Tetragonal Sr5Mn2SbO10 from first principles

The starting structure is that of Sr5Ni2BiO10 (I4/mmm), with Ni replaced by Mn, and Bi replaced by Sb.

Method
VASP relaxed the atoms and the lattice in PBE+U, with PBE PAW potentials (O, Mn_pv, Sr_sv, Sb), a 520 eV cutoff, Gaussian smearing of 0.05 eV, U = 3.9 eV on Mn d and 4×4×4 k-points along the computed cell's own vectors. r2SCAN was run once at that geometry, with no U, from the same starting spins. The spins are collinear and spin–orbit coupling is left out, so no moment has an orbital part. An atom's moment is the part within a sphere round it, so the atoms' moments needn't add up to the cell's. In a test, such moments on V to Ni lay typically 0.2 to 0.4 μB from measured ordered moments. In a test, a search of spin orders like the one below ended with antiparallel spins for three in four known antiferromagnets, and with parallel ones for seven in eight ferromagnets.

Computing times, on virtual CPUs of a shared Intel Xeon server
Method | k-points | Work | Runs | Total CPU time
PBE+U (VASP) | 4×4×4 | 1 cell of 18 atoms, relaxed | 4 | 57 min
r2SCAN (VASP) | 4×4×4 | 1 cell of 18 atoms, fixed geometry | 1 | 26 min
A total includes any relaxation, mostly from another method's geometry, and further runs for band edges, spin states, other properties or references, whose cells and meshes can differ.

A machine-learned potential finds that the relaxed structure, once disturbed, distorts and gains about 81 meV per atom or more. In a metal, r2SCAN tends to overstate moments. The PBE+U formation energy is against the pure elements, each relaxed by the same method but with no U on Mn. It includes the fitted corrections of Wang et al. (2021) that the Materials Project uses: −0.687 eV for each O and −1.668 eV for each Mn. In a test on known compounds, such values lay typically 0.05 eV per atom from measured enthalpies, and over 0.18 in one case of ten. It doesn't show whether the crystal is stable against other compounds.

Structure
The crystal is tetragonal, I4/mmm (No. 139), with a = 5.448 Å, c = 17.600 Å. These and the sites are of the conventional cell, and the computed one has 18 atoms.

Element | Site | Position | Spin moment in PBE+U (μB) | Spin moment in r2SCAN (μB)
O | 8f | 1/4, 1/4, 1/4 | −0.02 | 0.04
O | 4e | 0, 0, 0.1355 | −0.07 | −0.02
O | 4e | 0, 0, 0.3774 | −0.06 | −0.04
O | 4c | 0, 1/2, 0 | 0.00 | 0.00
Mn | 4e | 0, 0, 0.2465 | 3.59 | 3.35
Sr | 2a | 0, 0, 0 | 0.00 | 0.00
Sr | 8g | 0, 1/2, 0.1479 | 0.00 | 0.00
Sb | 2b | 0, 0, 1/2 | −0.01 | −0.01

Results
Net spin moment of the 18-atom cell: PBE+U gives 7.00 μB, r2SCAN gives 7.00 μB
Formation energy: PBE+U gives −2.590 eV/atom
Volume: PBE+U gives 14.51 Å³ per atom

In PBE+U the state given has parallel spins, and no gap or one of under 0.1 eV. Its spins started with sizes of 5 μB on Mn. The crystal was first relaxed from a start with parallel spins, and one other pattern of signs was then tried at that geometry. The first state is the one given. The other had antiparallel spins that cancel, and lay 240 meV per atom of Mn above it. An order that wasn't tried may lie lower. The relaxation kept the symmetry of the atoms and their starting spins. Any distortions of under 0.02 Å were then averaged out.